Relaxed structures: RuB2

One point defect at a time was put into RuB2: B vacancy; B interstitial. The perfect cell has 24 atoms. Its lattice was held, and the atoms relaxed.

A neutral B vacancy in RuB2 (Pmmn), 24-atom cell, relaxed in r2SCAN (VASP):
23
Lattice="0 4.6459 4.0399 0 -4.6459 4.0399 5.7407 0 4.0399" pbc="T T T"
B 0 -0.928 1.481
B 0 0.966 1.474
B 1.418 -1.408 2.587
B 1.418 1.433 2.57
Ru 0 0.037 3.425
Ru 2.869 0.001 3.44
Ru 1.475 -2.359 4.631
Ru 1.41 2.32 4.646
B 2.871 -3.728 5.515
B 2.835 -0.93 5.52
B 0 0.874 5.491
B 2.87 0.918 5.515
B 2.906 3.716 5.52
B 4.339 -3.27 6.593
B 1.369 -1.371 6.585
B 4.323 -1.408 6.627
B 1.402 1.376 6.593
B 4.322 1.433 6.61
B 4.372 3.275 6.585
Ru 0 0.001 7.528
Ru 2.871 0.001 7.479
Ru 4.266 -2.359 8.671
Ru 4.331 2.32 8.686

A neutral B vacancy in RuB2 (Pmmn), 24-atom cell, relaxed in PBEsol (VASP):
23
Lattice="0 4.6267 4.0242 0 -4.6267 4.0242 5.7007 0 4.0242" pbc="T T T"
B 0 -0.925 1.478
B 0 0.957 1.473
B 1.41 -1.403 2.577
B 1.411 1.428 2.562
Ru 0 0.032 3.424
Ru 2.852 0.002 3.434
Ru 1.458 -2.346 4.604
Ru 1.401 2.31 4.618
B 2.85 -3.711 5.493
B 2.818 -0.927 5.498
B 0 0.852 5.469
B 2.85 0.916 5.493
B 2.882 3.7 5.498
B 4.309 -3.254 6.568
B 1.346 -1.36 6.553
B 4.291 -1.403 6.601
B 1.391 1.373 6.568
B 4.29 1.428 6.586
B 4.354 3.267 6.553
Ru 0 0.006 7.512
Ru 2.849 0.002 7.458
Ru 4.243 -2.346 8.628
Ru 4.3 2.31 8.642

A neutral B interstitial in RuB2 (Pmmn), 24-atom cell, relaxed in r2SCAN (VASP):
{"group": "Fmm2", "cell": {"a": 9.292, "b": 11.481, "c": 8.08}, "sites": [["B", "4a", 0, 0, 0.5936], ["B", "8d", 0.1495, 0, 0.3151], ["B", "8d", 0.1572, 0, 0.8269], ["B", "16e", 0.0959, 0.1226, 0.6837], ["B", "16e", 0.0989, 0.1265, 0.1801], ["B", "16e", 0.1541, 0.2467, 0.8156], ["Ru", "8b", 0.25, 0.25, 0.0732], ["Ru", "8c", 0, 0.1237, 0.9279], ["Ru", "8c", 0, 0.1351, 0.4135], ["Ru", "8d", 0.2481, 0, 0.5765]]}

A neutral B interstitial in RuB2 (Pmmn), 24-atom cell, relaxed in PBEsol (VASP):
{"group": "Fmm2", "cell": {"a": 9.253, "b": 11.401, "c": 8.048}, "sites": [["B", "4a", 0, 0, 0.5935], ["B", "8d", 0.1488, 0, 0.3165], ["B", "8d", 0.1572, 0, 0.8265], ["B", "16e", 0.0964, 0.1232, 0.6833], ["B", "16e", 0.0988, 0.1264, 0.18], ["B", "16e", 0.154, 0.2464, 0.8157], ["Ru", "8b", 0.25, 0.25, 0.0721], ["Ru", "8c", 0, 0.1234, 0.9283], ["Ru", "8c", 0, 0.1359, 0.4147], ["Ru", "8d", 0.2488, 0, 0.5759]]}
